Tetragonal HfPt2Au from first principles

HfPt2Au was modelled from HfPd2Cu (I4/mmm) by replacing Cu by Au, then replacing Pd by Pt.

How was it computed?
Structure relaxed by r2SCAN in our DFT code. Relaxed separately: the hybrid HSE06 (our DFT code), PBEsol (our DFT code) and the hybrid HISS+SOC (our DFT code).

Computing times, on virtual CPUs of a shared Intel Xeon server
Method | k-points | One run
r2SCAN (our DFT code) | 12×12×12 | 2.5 min on 1 CPU
r2SCAN (VASP) | 12×12×12 | not given
PBEsol (our DFT code) | 12×12×12 | 1.7 min on 1 CPU
r2SCAN-L (VASP) | 12×12×12 | not given
r2SCAN+D3(BJ)-ATM (our DFT code) | 12×12×12 | 85 s on 1 CPU
HISS+SOC (our DFT code) | 10×10×10 | 5.4 min on 16 CPUs
HSE06 (our DFT code) | 10×10×10 | 95 s on 8 CPUs
One run is the wall time to compute the 4-atom cell from scratch, at fixed geometry with those k-points, plus any analysis of its bands, orbitals and charges, which differs between methods.

The Fermi velocity is from interpolated bands, which at times puts it 10 to 20% too low. HSE06 tends to make a metal's bands too wide and its moments too large, so a GGA is often nearer to measurement. HISS+SOC tends to make a metal's bands too wide and its moments too large, so a GGA is often nearer to measurement. HISS is a doubly range-separated hybrid on PBE, with exact exchange only at middle range. The density of states is a broadened average over interpolated bands, and can be 20% or more from the value at the Fermi level itself.

Where are the atoms?
The crystal is tetragonal, I4/mmm (No. 139), with a = 4.066 Å, c = 8.057 Å. Its sites are Au 2b (0, 0, 1/2); Pt 4d (0, 1/2, 1/4); Hf 2a (0, 0, 0).

What does the calculation predict?
Formation energy (eV/atom): r2SCAN gives −0.923, HSE06 gives −1.001, PBEsol gives −0.888
Volume per atom (Å³): r2SCAN gives 16.65, HSE06 gives 16.62, PBEsol gives 16.36, HISS+SOC gives 16.42
Bulk modulus (GPa): HSE06 gives 220, PBEsol gives 230
Density of states at E_F (states/eV per atom): r2SCAN gives 0.28, HSE06 gives 0.23, PBEsol gives 0.29, HISS+SOC gives 0.24
Shear modulus (GPa): HSE06 gives 94, PBEsol gives 95
Debye temperature from elasticity (K): HSE06 gives 289, PBEsol gives 291
Highest phonon at Γ (cm⁻¹): r2SCAN gives 147, HSE06 gives 149, PBEsol gives 150
Mean Fermi velocity (10⁵ m/s): r2SCAN gives 7.1, HSE06 gives 8.3, PBEsol gives 6.8, HISS+SOC gives 8.3

It has no band gap in r2SCAN. It has none in HISS+SOC or HSE06 either.

What is known of its stability?
At 0 K, r2SCAN finds no imaginary vibration at the zone centre.